Relaxed structures: RhTe2

In RhTe2, every Rh atom was replaced by V or Ir. Each began in the structure of RhTe2, and the atoms and the lattice relaxed within its symmetry.

VTe2 (P-3m1), spin-polarized, relaxed in PBE (GPAW):
{"group": "P-3m1", "cell": {"a": 3.605, "c": 7.329}, "sites": [["Te", "2d", "1/3", "2/3", 0.2361], ["V", "1a", 0, 0, 0]]}
